Relaxed structures: W2Mo

Films of W2Mo with (001) faces were cut to different thicknesses. Each has the bulk's composition, and bare surfaces. Indices refer to the conventional cell of the ordered crystal (Fmmm). On the cubic axes of the simpler crystal in which Mo and W aren't told apart, (001) is of the type {110}. The in-plane lattice was held at the bulk's, and all atoms relaxed.

W2Mo (Fmmm), relaxed in PW91 (VASP):
{"group": "Fmmm", "cell": {"a": 3.18, "b": 4.504, "c": 13.504}, "sites": [["Mo", "4a", 0, 0, 0], ["W", "8i", 0, 0, 0.3337]]}

W2Mo (Fmmm), relaxed in LDA (SIESTA):
{"group": "Fmmm", "cell": {"a": 3.132, "b": 4.433, "c": 13.291}, "sites": [["Mo", "4a", 0, 0, 0], ["W", "8i", 0, 0, 0.3336]]}

The (001) surface of W2Mo (Fmmm), 6.7 Å film, relaxed in PBEsol (Quantum ESPRESSO):
3
Lattice="2.7237 0.0001 0 -0.9106 2.567 0 0 0 17.4453" pbc="T T F"
W 0 0 6.574
Mo 0.907 1.284 8.723
W 0 0 10.872

The (001) surface of W2Mo (Fmmm), 6.7 Å film, relaxed in PW91 (VASP):
3
Lattice="2.7568 -0.0003 0 -0.922 2.598 0 0 0 17.4453" pbc="T T F"
W 0 0 6.551
Mo 0.917 1.299 8.723
W 0 0 10.895

The (001) surface of W2Mo (Fmmm), 6.7 Å film, relaxed in LDA (SIESTA):
3
Lattice="2.7139 0.0003 0 -0.9071 2.5578 0 0 0 17.4453" pbc="T T F"
W 0 0 6.582
Mo 0.903 1.279 8.723
W 0 0 10.863

The (001) surface of W2Mo (Fmmm), 13.4 Å film, relaxed in PBEsol (Quantum ESPRESSO):
6
Lattice="2.7237 0.0001 0 -0.9106 2.567 0 0 0 24.1263" pbc="T T F"
W 0 0 6.583
Mo 0.907 1.284 8.716
W 0 0 10.946
W 0.907 1.284 13.181
Mo 0 0 15.41
W 0.907 1.284 17.543

The (001) surface of W2Mo (Fmmm), 13.4 Å film, relaxed in PW91 (VASP):
6
Lattice="2.7568 -0.0003 0 -0.922 2.598 0 0 0 24.1263" pbc="T T F"
W 0 0 6.523
Mo 0.917 1.299 8.678
W 0 0 10.934
W 0.917 1.299 13.192
Mo 0 0 15.449
W 0.917 1.299 17.603

The (001) surface of W2Mo (Fmmm), 13.4 Å film, relaxed in LDA (SIESTA):
6
Lattice="2.7139 0.0003 0 -0.9071 2.5578 0 0 0 24.1263" pbc="T T F"
W 0 0 6.608
Mo 0.903 1.279 8.73
W 0 0 10.953
W 0.903 1.279 13.174
Mo 0 0 15.396
W 0.903 1.279 17.518

The (001) surface of W2Mo (Fmmm), 20.0 Å film, relaxed in PBEsol (Quantum ESPRESSO):
9
Lattice="2.7237 0.0001 0 -0.9106 2.567 0 0 0 30.8073" pbc="T T F"
W 0 0 6.584
Mo 0.907 1.284 8.715
W 0 0 10.946
W 0.907 1.284 13.182
Mo 0 0 15.404
W 0.907 1.284 17.626
W 0 0 19.861
Mo 0.907 1.284 22.092
W 0 0 24.224

The (001) surface of W2Mo (Fmmm), 20.0 Å film, relaxed in PW91 (VASP):
9
Lattice="2.7568 -0.0003 0 -0.922 2.598 0 0 0 30.8073" pbc="T T F"
W 0 0 6.489
Mo 0.917 1.299 8.64
W 0 0 10.899
W 0.917 1.299 13.157
Mo 0 0 15.404
W 0.917 1.299 17.65
W 0 0 19.908
Mo 0.917 1.299 22.167
W 0 0 24.318

The (001) surface of W2Mo (Fmmm), 20.0 Å film, relaxed in LDA (SIESTA):
9
Lattice="2.7139 0.0003 0 -0.9071 2.5578 0 0 0 30.8073" pbc="T T F"
W 0 0 6.625
Mo 0.903 1.279 8.746
W 0 0 10.969
W 0.903 1.279 13.19
Mo 0 0 15.404
W 0.903 1.279 17.617
W 0 0 19.838
Mo 0.903 1.279 22.061
W 0 0 24.182
